Relaxed structures: Au5Sn

One point defect at a time was put into Au5Sn: Sn vacancy; Au vacancy (next to 9 Au and 3 Sn). The perfect cell has 24 atoms. Its lattice was held, and the atoms relaxed.

A neutral Sn vacancy in Au5Sn (R32), 24-atom cell, relaxed in r2SCAN (VASP):
{"group": "R32", "cell": {"a": 10.298, "c": 14.44}, "sites": [["Au", "6c", 0, 0, 0.331], ["Au", "9e", 0, 0.165, 0.5], ["Au", "9e", 0, 0.6562, 0.5], ["Au", "18f", 0.0013, 0.1647, 0.1641], ["Au", "18f", 0.0114, 0.5059, 0.6698], ["Sn", "9d", 0, 0.4998, 0]]}

A neutral Au vacancy (next to 9 Au and 3 Sn) in Au5Sn (R32), 24-atom cell, relaxed in r2SCAN (VASP):
{"group": "R3", "cell": {"a": 10.298, "c": 14.44}, "sites": [["Au", "3a", 0, 0, 0.331], ["Au", "9b", 0.0003, 0.6641, 0.1671], ["Au", "9b", 0.0026, 0.5006, 0.6697], ["Au", "9b", 0.003, 0.1652, 0.8316], ["Au", "9b", 0.0149, 0.5132, 0.3324], ["Au", "9b", 0.1631, 0.0008, 0.501], ["Au", "9b", 0.1691, 0.4948, 0.8331], ["Sn", "3a", 0, 0, 0.9993], ["Sn", "9b", 0.164, 0.3414, 0.3315]]}

A neutral Au vacancy (next to 9 Au and 3 Sn) in Au5Sn (R32), 24-atom cell, relaxed in PBEsol (VASP):
{"group": "R3", "cell": {"a": 10.185, "c": 14.315}, "sites": [["Au", "3a", 0, 0, 0.3302], ["Au", "9b", 0.0001, 0.4996, 0.6704], ["Au", "9b", 0.0008, 0.6686, 0.8339], ["Au", "9b", 0.0018, 0.1631, 0.5003], ["Au", "9b", 0.0026, 0.1659, 0.8319], ["Au", "9b", 0.009, 0.5074, 0.3314], ["Au", "9b", 0.1667, 0.4952, 0.8336], ["Sn", "3a", 0, 0, 0.9995], ["Sn", "9b", 0.1684, 0.3442, 0.3318]]}
